Relaxed structures: Hf2CN

Films of Hf2CN with (10-10) faces were cut to different thicknesses. Each has the bulk's composition, and bare surfaces. The in-plane lattice was held at the bulk's, and all atoms relaxed.

Hf2CN (P-3m1), relaxed in LDA (VASP):
{"group": "P-3m1", "cell": {"a": 3.144, "c": 5.418}, "sites": [["C", "1b", 0, 0, 0.5], ["Hf", "2d", "1/3", "2/3", 0.2536], ["N", "1a", 0, 0, 0]]}

The (10-10) surface of Hf2CN (P-3m1), 5.4 Å film, relaxed in LDA (VASP):
8
Lattice="3.1443 0 0 0 5.4181 0 0 0 17.5382" pbc="T T F"
Hf 0 1.328 6.728
C 1.572 2.649 7.359
N 1.572 5.408 7.448
Hf 0 4.052 8.167
Hf 1.572 1.366 9.371
N 0 0.01 10.09
C 0 2.769 10.179
Hf 1.572 4.09 10.81

The (10-10) surface of Hf2CN (P-3m1), 8.2 Å film, relaxed in LDA (VASP):
12
Lattice="3.1443 0 0 0 5.4181 0 0 0 20.2611" pbc="T T F"
Hf 0 1.302 6.712
C 1.572 2.638 7.332
N 1.572 5.377 7.461
Hf 0 4.015 8.208
Hf 1.572 1.35 9.291
N 0 0 10.131
C 0 2.709 10.131
Hf 1.572 4.068 10.97
Hf 0 1.403 12.053
N 1.572 0.041 12.8
C 1.572 2.78 12.929
Hf 0 4.116 13.549

The (10-10) surface of Hf2CN (P-3m1), 10.9 Å film, relaxed in LDA (VASP):
16
Lattice="3.1443 0 0 0 5.4181 0 0 0 22.984" pbc="T T F"
Hf 0 1.291 6.718
C 1.572 2.632 7.325
N 1.572 5.363 7.468
Hf 0 4.002 8.212
Hf 1.572 1.335 9.273
C 0 2.717 10.12
N 0 5.404 10.148
Hf 1.572 4.039 11.016
Hf 0 1.379 11.968
N 1.572 0.015 12.836
C 1.572 2.701 12.864
Hf 0 4.083 13.711
Hf 1.572 1.416 14.772
N 0 0.056 15.516
C 0 2.786 15.659
Hf 1.572 4.127 16.266
